Relaxed structures: CuAsO2

One point defect at a time was put into a sheet of CuAsO2: O vacancy; Cu vacancy. The perfect cell has 32 atoms. Its lattice was held, and the atoms relaxed.

A sheet of CuAsO2, relaxed in r2SCAN:
32
Lattice="3.0561 -11.6007 0 8.7999 5.7578 0 0 0 14.5417" pbc="T T F"
As 3.583 -8.706 6.496
As 2.055 -2.905 6.496
As 7.219 -2.927 6.496
As 5.691 2.874 6.496
O 5.305 -7.639 6.881
O 5.497 -3.994 6.881
O 10.661 -4.015 6.881
O 8.941 -1.86 6.881
O 3.777 -1.839 6.881
O 3.969 1.807 6.881
O 9.133 1.786 6.881
O 7.413 3.94 6.881
Cu 5.401 -5.816 6.959
Cu 10.565 -5.838 6.959
Cu 3.873 -0.016 6.959
Cu 9.037 -0.037 6.959
Cu 2.819 -5.806 7.583
Cu 7.983 -5.827 7.583
Cu 1.291 -0.005 7.583
Cu 6.455 -0.027 7.583
O 4.444 -9.783 7.661
O 2.723 -7.628 7.661
O 7.887 -7.65 7.661
O 2.915 -3.983 7.661
O 8.079 -4.004 7.661
O 1.195 -1.828 7.661
O 6.359 -1.849 7.661
O 6.551 1.796 7.661
As 6.165 -8.716 8.045
As 4.637 -2.916 8.045
As 9.801 -2.937 8.045
As 8.273 2.863 8.045

A sheet of CuAsO2, relaxed in PBEsol:
32
Lattice="3.0987 -11.582 0 8.8079 5.7183 0 0 0 14.5417" pbc="T T F"
As 3.619 -8.696 6.494
As 2.069 -2.905 6.494
As 7.248 -2.941 6.494
As 5.699 2.85 6.494
O 5.339 -7.629 6.87
O 5.528 -4.008 6.87
O 10.707 -4.044 6.87
O 8.968 -1.874 6.87
O 3.789 -1.838 6.87
O 9.157 1.747 6.87
O 3.979 1.783 6.87
O 7.419 3.917 6.87
Cu 10.612 -5.855 6.965
Cu 5.433 -5.818 6.965
Cu 9.063 -0.064 6.965
Cu 3.884 -0.027 6.965
Cu 2.844 -5.8 7.576
Cu 8.023 -5.836 7.576
Cu 1.295 -0.009 7.576
Cu 6.473 -0.045 7.576
O 4.488 -9.78 7.671
O 2.749 -7.611 7.671
O 7.928 -7.647 7.671
O 2.939 -3.989 7.671
O 8.117 -4.026 7.671
O 6.379 -1.856 7.671
O 1.2 -1.82 7.671
O 6.568 1.765 7.671
As 6.208 -8.714 8.048
As 9.837 -2.959 8.048
As 4.659 -2.923 8.048
As 8.288 2.832 8.048

A neutral O vacancy in a sheet of CuAsO2, 32-atom cell, relaxed in r2SCAN:
31
Lattice="3.0561 -11.6007 0 8.7999 5.7578 0 0 0 14.5417" pbc="T T F"
As 3.507 -8.447 6.428
As 2.004 -2.949 6.466
As 7.099 -2.871 6.538
As 5.642 2.901 6.615
O 5.474 -7.666 6.708
O 10.65 -3.902 6.807
O 8.943 -1.811 6.806
Cu 5.505 -5.862 6.877
Cu 10.605 -5.754 6.927
O 5.514 -4.039 6.911
O 9.158 1.817 6.921
O 7.433 4.006 6.884
O 3.749 -1.934 6.958
Cu 9.081 -0.007 6.959
Cu 3.883 -0.095 7.11
O 3.991 1.742 7.093
Cu 2.894 -6.255 7.326
O 2.923 -4.195 7.531
Cu 1.283 0.081 7.502
O 4.38 -9.655 7.606
O 1.217 -1.779 7.603
Cu 8.054 -5.794 7.658
O 8.104 -3.942 7.697
O 6.365 -1.823 7.735
Cu 6.493 -0.005 7.652
O 6.614 1.829 7.714
O 7.95 -7.615 7.799
As 9.721 -2.917 7.963
As 6.02 -8.72 8.052
As 4.446 -3.145 8.072
As 8.271 2.944 8.059

A neutral O vacancy in a sheet of CuAsO2, 32-atom cell, relaxed in PBEsol:
31
Lattice="3.0987 -11.582 0 8.8079 5.7183 0 0 0 14.5417" pbc="T T F"
As 3.561 -8.437 6.438
As 2.046 -2.966 6.484
As 7.184 -2.912 6.529
As 5.679 2.864 6.618
O 5.489 -7.657 6.692
O 10.7 -3.927 6.769
O 8.949 -1.82 6.795
Cu 5.51 -5.865 6.87
Cu 10.634 -5.763 6.946
O 5.542 -4.058 6.863
O 3.75 -1.927 6.947
O 9.172 1.779 6.936
O 7.416 3.987 6.915
Cu 9.078 -0.028 6.975
Cu 3.874 -0.1 7.102
O 3.999 1.721 7.065
Cu 2.877 -6.259 7.347
O 2.955 -4.22 7.537
Cu 1.271 0.079 7.506
O 4.417 -9.656 7.611
O 1.21 -1.769 7.623
Cu 8.078 -5.799 7.652
O 8.151 -3.963 7.716
O 6.348 -1.86 7.715
Cu 6.482 -0.041 7.65
O 6.619 1.785 7.748
O 7.952 -7.619 7.788
As 9.843 -2.883 7.949
As 6.107 -8.696 8.048
As 4.542 -3.118 8.055
As 8.312 2.925 8.085

A neutral Cu vacancy in a sheet of CuAsO2, 32-atom cell, relaxed in r2SCAN:
31
Lattice="3.0561 -11.6007 0 8.7999 5.7578 0 0 0 14.5417" pbc="T T F"
As 3.592 -8.742 6.461
As 2.046 -2.87 6.461
As 7.219 -2.927 6.516
As 5.691 2.874 6.587
O 5.286 -7.628 6.888
O 5.522 -4.012 6.914
O 10.654 -4.018 6.858
O 3.784 -1.835 6.858
O 8.916 -1.841 6.914
O 3.903 1.798 6.872
O 9.152 1.775 6.888
O 7.479 3.949 6.872
Cu 5.426 -5.83 7.018
Cu 10.543 -5.836 6.96
Cu 3.895 -0.018 6.96
Cu 9.012 -0.024 7.018
Cu 2.819 -5.806 7.498
O 4.413 -9.787 7.624
O 2.688 -7.615 7.595
Cu 8.012 -5.836 7.568
O 2.95 -3.997 7.595
O 1.225 -1.824 7.624
Cu 6.426 -0.018 7.568
O 7.939 -7.627 7.726
O 8.09 -4.011 7.662
O 6.348 -1.843 7.662
O 6.499 1.773 7.726
As 4.605 -2.92 8.035
As 9.833 -2.933 8.035
As 5.979 -8.861 8.05
As 8.459 3.007 8.05

A neutral Cu vacancy in a sheet of CuAsO2, 32-atom cell, relaxed in PBEsol:
31
Lattice="3.0987 -11.582 0 8.8079 5.7183 0 0 0 14.5417" pbc="T T F"
As 3.653 -8.732 6.476
As 2.035 -2.868 6.476
As 7.248 -2.941 6.518
As 5.699 2.85 6.565
O 5.336 -7.609 6.865
O 10.708 -4.055 6.861
O 5.543 -4.015 6.896
O 8.953 -1.866 6.896
O 3.788 -1.827 6.861
O 9.16 1.727 6.865
O 3.941 1.777 6.859
O 7.456 3.923 6.859
Cu 10.567 -5.856 6.966
Cu 5.452 -5.82 7.012
Cu 9.044 -0.062 7.012
Cu 3.929 -0.026 6.966
Cu 2.844 -5.8 7.506
O 4.487 -9.78 7.636
O 2.728 -7.6 7.623
Cu 8.035 -5.847 7.562
O 2.96 -4 7.623
O 1.201 -1.82 7.636
Cu 6.461 -0.035 7.562
O 7.954 -7.636 7.721
O 8.124 -4.035 7.677
O 6.372 -1.847 7.677
O 6.542 1.754 7.721
As 6.066 -8.827 8.048
As 9.876 -2.961 8.039
As 4.62 -2.921 8.039
As 8.43 2.945 8.048
